Crystal record: YSc3AlInP6 (Pmm2)

YSc3AlInP6 was derived from YSc3In2N6 (Pmm2; itself made from ScN by substitution) by replacing 50% of the In by Al in an ordered pattern, then replacing N by P.

Structure relaxed by PBEsol in the program VASP. Relaxed separately: the machine-learned potential SevenNet-l3i5.

Computing times, on virtual CPUs of a shared server
Method | k-points | One run
PBEsol (VASP) | 9×6×3 | 3.1 min on 4 CPUs
SevenNet-l3i5 | n/a | under 1 s on 1 CPU
One run is the wall time to compute the 12-atom cell from scratch, at fixed geometry with those k-points, plus any analysis of its bands, orbitals and charges, which differs between methods.

The density of states is a broadened average over interpolated bands, and can be 20% or more from the value at the Fermi level itself. The formation energy's elemental references include orthorhombic P.

data_YSc3AlInP6
_symmetry_space_group_name_H-M 'Pmm2'
_symmetry_Int_Tables_number 25
_cell_length_a 3.774
_cell_length_b 5.377
_cell_length_c 11.265
_cell_angle_alpha 90
_cell_angle_beta 90
_cell_angle_gamma 90
loop_
_atom_site_label
_atom_site_fract_x
_atom_site_fract_y
_atom_site_fract_z
P1 0 0.5 0.6783
P2 0.5 0 0.5047
P3 0 0.5 0.3361
P4 0.5 0 0.1698
P5 0 0.5 0.9914
P6 0.5 0 0.8211
Sc1 0 0 0.6638
Sc2 0.5 0.5 0.506
Sc3 0.5 0.5 0.1663
Y1 0 0 0.9935
Al1 0.5 0.5 0.8334
In1 0 0 0.3356

Method | Formation energy (eV/atom) | Volume per atom (Å³) | Density of states within 0.4 eV of E_F (states/eV per atom)
PBEsol | −0.976 | 19.05 | 0.18
SevenNet-l3i5 | −1.002 | 19.52 | n/a

It has no band gap in PBEsol, and the states at the Fermi level are mainly Sc d and P p.

At 0 K, SevenNet-l3i5 finds it unstable, with imaginary vibration at the zone centre (down to 141i cm⁻¹).